Tetragonal LiNi2Si3 from first principles

The starting structure is that of LiGe (I41/amd), with the Li on one of its sites replaced by Ni, and Ge replaced by Si.

VASP relaxed the atoms and the lattice in PBE, with PBE PAW potentials (Li_sv, Si, Ni_pv), a 520 eV cutoff, Gaussian smearing of 0.1 eV and 7×7×7 k-points along the computed cell's own vectors. The spins are collinear and spin–orbit coupling is left out, so no moment has an orbital part. An atom's moment is the part within a sphere round it, so the atoms' moments needn't add up to the cell's.

Computing times, on virtual CPUs of a shared Intel Xeon server
Method | k-points | Work | Runs | Total CPU time
PBE (VASP) | 7×7×7 | 1 cell of 12 atoms, relaxed | 5 | 61 min
A total includes any relaxation, mostly from another method's geometry, and further runs for band edges, spin states, other properties or references, whose cells and meshes can differ.

The PBE formation energy is against the pure elements, each relaxed by the same method, and has no fitted corrections. In a test on known compounds, such values lay typically 0.05 eV per atom from measured enthalpies, and over 0.18 in one case of ten. It doesn't show whether the crystal is stable against other compounds.

The crystal is tetragonal (I41/amd). Its 12-atom cell in extended XYZ format, in Å:
12
Lattice="0 -3.5636 0 -3.5636 0 0 1.7818 -1.7818 -11.0262" pbc="T T T"
Li 0 0 0
Li -1.782 -3.564 -5.513
Si 0 -1.782 -5.513
Si -1.782 -1.782 0
Si 0 -1.782 -1.87
Si 0 -3.564 -7.383
Si -1.782 -1.782 -3.643
Si 0 -1.782 -9.156
Ni -1.782 -3.564 -9.207
Ni 0 -3.564 -3.694
Ni -1.782 -1.782 -7.333
Ni -1.782 -3.564 -1.819

Spin moments in μB, in the same order of atoms:
PBE: 0.00 0.00 0.00 0.00 0.00 0.00 0.00 0.00 0.00 0.00 0.00 0.00

Property | Method and value
Net spin moment of the 12-atom cell | PBE gives 0.00 μB
Formation energy | PBE gives −0.220 eV/atom
Volume | PBE gives 11.67 Å³ per atom

In PBE the state given has no atom with a moment of 0.1 μB or more, and no gap or one of under 0.1 eV. Its spins started with sizes of 1.5 μB on Ni. The crystal was first relaxed from a start with parallel spins, and two other patterns of signs were then tried at that geometry. Both ended with much the same moments as the first. An order that wasn't tried may lie lower. The relaxation kept the symmetry of the atoms and their starting spins. Any distortions of under 0.02 Å were then averaged out.